Computed properties of TaW2MoS8 (Pmm2)

The starting structure is that of WS2 (P6_3/mmc), with 1/4 of the W replaced by Mo and 1/4 of the W replaced by Ta in one ordered arrangement.

Structure relaxed by PBE+D3(BJ) in the program GPAW. Relaxed separately: optB86b-vdW (VASP).

Computing times, on virtual CPUs of a shared server
Method | k-points | One run
PBE+D3(BJ) (GPAW) | 10×3×6 | 2.4 min on 4 CPUs
optB86b-vdW (VASP) | 10×3×6 | not given
r2SCAN (Quantum ESPRESSO) | 10×3×6 | not given
One run is the wall time to compute the 12-atom cell from scratch, at fixed geometry with those k-points, plus any analysis of its bands, orbitals and charges, which differs between methods.

The density of states is a broadened average over interpolated bands, and can be 20% or more from the value at the Fermi level itself. The formation energy's elemental references include the S8 molecule. The k-mesh alone can make changes of about 3% in the density of states, so its trend here is hardly resolved.

Property | Method and value
Formation energy (eV/atom) | PBE+D3(BJ) gives −1.027, optB86b-vdW gives −1.059
Volume per atom (Å³) | PBE+D3(BJ) gives 17.64, optB86b-vdW gives 18.26
Density of states within 0.4 eV of E_F (states/eV per atom) | PBE+D3(BJ) gives 0.22, optB86b-vdW gives 0.22

It has no band gap in PBE+D3(BJ), and the states at the Fermi level are mainly W d, Ta d and S p.

The crystal is orthorhombic (Pmm2). Its primitive cell in extended XYZ format, in Å:
12
Lattice="3.192 0 0 0 0 -11.9839 0 5.5344 0" pbc="T T T"
S 0 0.945 -1.565
S 1.596 1.847 -7.546
S 0 0.945 -10.419
S 1.596 1.847 -4.437
S 1.596 3.668 -1.591
S 0 4.611 -7.545
S 1.596 3.668 -10.393
S 0 4.611 -4.439
Mo 0 0.928 -5.992
Ta 0 4.595 0
W 1.596 1.856 0
W 1.596 3.684 -5.992